Computed properties of Pd2TeSe (P-6m2)

Pd2TeSe was modelled from Cu2SSe (P-6m2; itself made from CuS by substitution) by replacing S by Te, then replacing Cu by Pd.

The geometry is from PBEsol (GPAW, 550 eV cutoff) under symmetry constraints. Values from the machine-learned potential SevenNet-l3i5 follow a separate relaxation.

Computing times, on virtual CPUs of a shared server
Method | k-points | One run
PBEsol (GPAW) | 9×9×2 | 2.2 min on 8 CPUs
r2SCAN+rVV10 (VASP) | 9×9×2 | not given
SevenNet-l3i5 | n/a | under 1 s on 1 CPU
One run is the wall time to compute the 12-atom cell from scratch, at fixed geometry with those k-points, plus any analysis of its bands, orbitals and charges, which differs between methods.

A machine-learned potential finds that this structure, once disturbed, distorts and gains at least 129 meV per atom. The density of states is a broadened average over interpolated bands, and can be 20% or more from the value at the Fermi level itself.

The crystal is hexagonal (P-6m2). Its primitive cell in POSCAR format:
Pd2TeSe
1.0
4.2653 0 0
-2.1327 3.6939 0
0 0 17.7566
Te Pd Se
3 6 3
Direct
0 0 0.1922
0 0 0.8078
0.3333 0.6667 0
0.3333 0.6667 0.1466
0.6667 0.3333 0.6398
0.6667 0.3333 0.3602
0.3333 0.6667 0.8534
0.6667 0.3333 0
0.3333 0.6667 0.5
0 0 0.6619
0 0 0.3381
0.6667 0.3333 0.5

Property | PBEsol | SevenNet-l3i5
Formation energy (eV/atom) | −0.022 | −0.144
Volume per atom (Å³) | 23.31 | 24.74
Density of states within 0.4 eV of E_F (states/eV per atom) | 0.76 | n/a

It has no band gap in PBEsol. In Quantum ESPRESSO, PBEsol gives a formation energy of 0.022 eV/atom.

At 0 K, SevenNet-l3i5 finds it unstable, with imaginary vibration at the zone centre (down to 90i cm⁻¹).